Pd4Ni4Sn3Ge (Cm)

Pd4Ni4Sn3Ge was modelled from PdNiSn (P21/m) by replacing 25% of the Sn by Ge in an ordered pattern.

How was it computed?
We optimised the atoms and lattice with plane-wave r2SCAN, keeping the symmetry. For comparison we relaxed it with the hybrid HSE06 and PBEsol.

Computing times, on virtual CPUs of a shared AMD EPYC server
Method | k-points | One run
r2SCAN | 7×7×5 | 3.7 min on 1 CPU
PBEsol | 7×7×5 | 2.6 min on 1 CPU
r2SCAN (second run) | 7×7×5 | 88 s on 2 CPUs
HSE06 | 7×7×5 | 1.8 min on 12 CPUs
One run is the wall time to compute the 12-atom cell from scratch, at fixed geometry with those k-points, plus any analysis of its bands, orbitals and charges, which differs between methods.

The properties listed below are for a state with no moment on Ni. HSE06 tends to make a metal's bands too wide and its moments too large, so a GGA is often nearer to measurement. The density of states is a broadened average over interpolated bands, and can be 20% or more from the value at the Fermi level itself.

Where are the atoms?
The crystal is monoclinic, Cm (No. 8), with a = 7.675 Å, b = 7.464 Å, c = 7.080 Å, β = 115.9°. Its sites are Ni 2a (0.734, 0, 0.481), 2a (0.249, 0, 0.492), 4b (0.498, 0.245, 0.494); Pd 2a (0.625, 0, 0.834), 2a (0.164, 0, 0.867), 4b (0.115, 0.253, 0.165); Ge 2a (0.394, 0, 0.256); Sn 2a (0.895, 0, 0.230), 4b (0.356, 0.259, 0.761).

What does the calculation predict?
Formation energy (eV/atom): r2SCAN gives −0.316, HSE06 gives −0.464, PBEsol gives −0.384
Volume per atom (Å³): r2SCAN gives 15.21, HSE06 gives 15.21, PBEsol gives 14.86
Bulk modulus (GPa): PBEsol gives 154
Density of states within 0.4 eV of E_F (states/eV per atom): r2SCAN gives 0.32, HSE06 gives 0.22, PBEsol gives 0.38
Shear modulus (GPa): PBEsol gives 45
Debye temperature from elasticity (K): PBEsol gives 286

It has no band gap in r2SCAN, and the states at the Fermi level are mainly Ni d and Sn p. It has none in HSE06 either.

What is known of its stability?
At 0 K, PBEsol finds no imaginary vibration at the zone centre. Its r2SCAN energy of mixing from PdNiSn and PdNiGe in the P21/m structure is +24 meV/atom.